Relaxed structures: Fe

Films of Fe with (001) faces were cut to different thicknesses. Each has the bulk's composition, and bare surfaces. The in-plane lattice was held at the bulk's, and all atoms relaxed.

The (001) surface of Fe (Im-3m), 5.6 Å film, spin-polarized, relaxed in PBEsol (GPAW) (doubtful):
4
Lattice="2.8026 0 0 0 2.8026 0 0 0 17.1806" pbc="T T F"
Fe 1.401 1.401 6.485
Fe 0 0 7.851
Fe 1.401 1.401 9.33
Fe 0 0 10.696

The (001) surface of Fe (Im-3m), 7.0 Å film, spin-polarized, relaxed in PBEsol (GPAW):
5
Lattice="2.8026 0 0 0 2.8026 0 0 0 18.5741" pbc="T T F"
Fe 1.401 1.401 6.489
Fe 0 0 7.862
Fe 1.401 1.401 9.287
Fe 0 0 10.712
Fe 1.401 1.401 12.085

The (001) surface of Fe (Im-3m), 8.4 Å film, spin-polarized, relaxed in PBEsol (GPAW):
6
Lattice="2.8026 0 0 0 2.8026 0 0 0 19.9677" pbc="T T F"
Fe 1.401 1.401 6.456
Fe 0 0 7.848
Fe 1.401 1.401 9.276
Fe 0 0 10.692
Fe 1.401 1.401 12.12
Fe 0 0 13.512

The (001) surface of Fe (Im-3m), 9.8 Å film, spin-polarized, relaxed in PBEsol (GPAW) (doubtful):
7
Lattice="2.8026 0 0 0 2.8026 0 0 0 21.3612" pbc="T T F"
Fe 1.401 1.401 6.482
Fe 0 0 7.857
Fe 1.401 1.401 9.29
Fe 0 0 10.681
Fe 1.401 1.401 12.071
Fe 0 0 13.505
Fe 1.401 1.401 14.879
